Relaxed structures: Ni3Zn3Ga

In Ni3Zn3Ga, every Ga atom was replaced by Al, Si or Ge. Each began in the structure of Ni3Zn3Ga, and the atoms and the lattice relaxed within its symmetry.

Ni3Zn3Ga (R-3m), relaxed in rev-vdW-DF2 (VASP):
{"group": "R-3m", "cell": {"a": 8.03, "c": 4.968}, "sites": [["Ga", "3a", 0, 0, 0], ["Ni", "9d", 0, 0.5, 0.5], ["Zn", "9e", 0, 0.5, 0]]}

Ni3Zn3Ga (R-3m), relaxed in r2SCAN+rVV10 (our DFT code):
{"group": "R-3m", "cell": {"a": 7.945, "c": 4.906}, "sites": [["Ga", "3a", 0, 0, 0], ["Ni", "9d", 0, 0.5, 0.5], ["Zn", "9e", 0, 0.5, 0]]}

Ni3Zn3Ga (R-3m), relaxed in HISS (our DFT code):
{"group": "R-3m", "cell": {"a": 7.973, "c": 4.956}, "sites": [["Ga", "3a", 0, 0, 0], ["Ni", "9d", 0, 0.5, 0.5], ["Zn", "9e", 0, 0.5, 0]]}

Ni3Zn3Ga (R-3m), relaxed in vdW-DF-C09 (SIESTA):
{"group": "R-3m", "cell": {"a": 7.935, "c": 4.878}, "sites": [["Ga", "3a", 0, 0, 0], ["Ni", "9d", 0, 0.5, 0.5], ["Zn", "9e", 0, 0.5, 0]]}

Ni3Zn3Al (R-3m), relaxed in PBEsol (our DFT code):
{"group": "R-3m", "cell": {"a": 7.965, "c": 4.894}, "sites": [["Al", "3a", 0, 0, 0], ["Ni", "9d", 0, 0.5, 0.5], ["Zn", "9e", 0, 0.5, 0]]}

Ni3Zn3Al (R-3m), relaxed in rev-vdW-DF2 (VASP):
{"group": "R-3m", "cell": {"a": 8.034, "c": 4.951}, "sites": [["Al", "3a", 0, 0, 0], ["Ni", "9d", 0, 0.5, 0.5], ["Zn", "9e", 0, 0.5, 0]]}

Ni3Zn3Al (R-3m), relaxed in r2SCAN+rVV10 (our DFT code):
{"group": "R-3m", "cell": {"a": 7.956, "c": 4.892}, "sites": [["Al", "3a", 0, 0, 0], ["Ni", "9d", 0, 0.5, 0.5], ["Zn", "9e", 0, 0.5, 0]]}

Ni3Zn3Al (R-3m), relaxed in HISS (our DFT code):
{"group": "R-3m", "cell": {"a": 7.977, "c": 4.943}, "sites": [["Al", "3a", 0, 0, 0], ["Ni", "9d", 0, 0.5, 0.5], ["Zn", "9e", 0, 0.5, 0]]}

Ni3Zn3Al (R-3m), relaxed in HSE06 (our DFT code):
{"group": "R-3m", "cell": {"a": 8.014, "c": 4.965}, "sites": [["Al", "3a", 0, 0, 0], ["Ni", "9d", 0, 0.5, 0.5], ["Zn", "9e", 0, 0.5, 0]]}

Ni3Zn3Al (R-3m), relaxed in vdW-DF-C09 (SIESTA):
{"group": "R-3m", "cell": {"a": 7.942, "c": 4.869}, "sites": [["Al", "3a", 0, 0, 0], ["Ni", "9d", 0, 0.5, 0.5], ["Zn", "9e", 0, 0.5, 0]]}

Ni3Zn3Si (R-3m), relaxed in PBEsol (our DFT code):
{"group": "R-3m", "cell": {"a": 7.829, "c": 4.939}, "sites": [["Ni", "9d", 0, 0.5, 0.5], ["Si", "3a", 0, 0, 0], ["Zn", "9e", 0, 0.5, 0]]}

Ni3Zn3Si (R-3m), relaxed in rev-vdW-DF2 (VASP):
{"group": "R-3m", "cell": {"a": 7.903, "c": 4.999}, "sites": [["Ni", "9d", 0, 0.5, 0.5], ["Si", "3a", 0, 0, 0], ["Zn", "9e", 0, 0.5, 0]]}

Ni3Zn3Si (R-3m), relaxed in r2SCAN+rVV10 (our DFT code):
{"group": "R-3m", "cell": {"a": 7.821, "c": 4.934}, "sites": [["Ni", "9d", 0, 0.5, 0.5], ["Si", "3a", 0, 0, 0], ["Zn", "9e", 0, 0.5, 0]]}

Ni3Zn3Si (R-3m), relaxed in HISS (our DFT code):
{"group": "R-3m", "cell": {"a": 7.832, "c": 4.982}, "sites": [["Ni", "9d", 0, 0.5, 0.5], ["Si", "3a", 0, 0, 0], ["Zn", "9e", 0, 0.5, 0]]}

Ni3Zn3Si (R-3m), relaxed in HSE06 (our DFT code):
{"group": "R-3m", "cell": {"a": 7.871, "c": 5.007}, "sites": [["Ni", "9d", 0, 0.5, 0.5], ["Si", "3a", 0, 0, 0], ["Zn", "9e", 0, 0.5, 0]]}

Ni3Zn3Si (R-3m), relaxed in vdW-DF-C09 (SIESTA):
{"group": "R-3m", "cell": {"a": 7.815, "c": 4.909}, "sites": [["Ni", "9d", 0, 0.5, 0.5], ["Si", "3a", 0, 0, 0], ["Zn", "9e", 0, 0.5, 0]]}

Ni3Zn3Ge (R-3m), relaxed in PBEsol (our DFT code):
{"group": "R-3m", "cell": {"a": 7.937, "c": 4.946}, "sites": [["Ge", "3a", 0, 0, 0], ["Ni", "9d", 0, 0.5, 0.5], ["Zn", "9e", 0, 0.5, 0]]}

Ni3Zn3Ge (R-3m), relaxed in rev-vdW-DF2 (VASP):
{"group": "R-3m", "cell": {"a": 8.031, "c": 5.002}, "sites": [["Ge", "3a", 0, 0, 0], ["Ni", "9d", 0, 0.5, 0.5], ["Zn", "9e", 0, 0.5, 0]]}

Ni3Zn3Ge (R-3m), relaxed in r2SCAN+rVV10 (our DFT code):
{"group": "R-3m", "cell": {"a": 7.929, "c": 4.942}, "sites": [["Ge", "3a", 0, 0, 0], ["Ni", "9d", 0, 0.5, 0.5], ["Zn", "9e", 0, 0.5, 0]]}

Ni3Zn3Ge (R-3m), relaxed in HISS (our DFT code):
{"group": "R-3m", "cell": {"a": 7.935, "c": 4.995}, "sites": [["Ge", "3a", 0, 0, 0], ["Ni", "9d", 0, 0.5, 0.5], ["Zn", "9e", 0, 0.5, 0]]}

Ni3Zn3Ge (R-3m), relaxed in HSE06 (our DFT code):
{"group": "R-3m", "cell": {"a": 7.979, "c": 5.019}, "sites": [["Ge", "3a", 0, 0, 0], ["Ni", "9d", 0, 0.5, 0.5], ["Zn", "9e", 0, 0.5, 0]]}

Ni3Zn3Ge (R-3m), relaxed in vdW-DF-C09 (SIESTA):
{"group": "R-3m", "cell": {"a": 7.924, "c": 4.901}, "sites": [["Ge", "3a", 0, 0, 0], ["Ni", "9d", 0, 0.5, 0.5], ["Zn", "9e", 0, 0.5, 0]]}

Ni3Zn3Si (R-3m), held on the lattice of Ni3Zn3Ga, spin-polarized, relaxed in r2SCAN (our DFT code):
{"group": "R-3m", "cell": {"a": 7.973, "c": 4.927}, "sites": [["Ni", "9d", 0, 0.5, 0.5], ["Si", "3a", 0, 0, 0], ["Zn", "9e", 0, 0.5, 0]]}

Ni3Zn3Si (R-3m), held on the lattice of Ni3Zn3Ga, spin-polarized, relaxed in PBEsol (our DFT code):
{"group": "R-3m", "cell": {"a": 7.953, "c": 4.91}, "sites": [["Ni", "9d", 0, 0.5, 0.5], ["Si", "3a", 0, 0, 0], ["Zn", "9e", 0, 0.5, 0]]}

Ni3Zn3Si (R-3m), held on the lattice of Ni3Zn3Ga, spin-polarized, relaxed in rev-vdW-DF2 (VASP):
{"group": "R-3m", "cell": {"a": 8.03, "c": 4.968}, "sites": [["Ni", "9d", 0, 0.5, 0.5], ["Si", "3a", 0, 0, 0], ["Zn", "9e", 0, 0.5, 0]]}

Ni3Zn3Si (R-3m), held on the lattice of Ni3Zn3Ga, spin-polarized, relaxed in r2SCAN+rVV10 (our DFT code):
{"group": "R-3m", "cell": {"a": 7.945, "c": 4.906}, "sites": [["Ni", "9d", 0, 0.5, 0.5], ["Si", "3a", 0, 0, 0], ["Zn", "9e", 0, 0.5, 0]]}

Ni3Zn3Si (R-3m), held on the lattice of Ni3Zn3Ga, spin-polarized, relaxed in vdW-DF-C09 (SIESTA):
{"group": "R-3m", "cell": {"a": 7.936, "c": 4.877}, "sites": [["Ni", "9d", 0, 0.5, 0.5], ["Si", "3a", 0, 0, 0], ["Zn", "9e", 0, 0.5, 0]]}
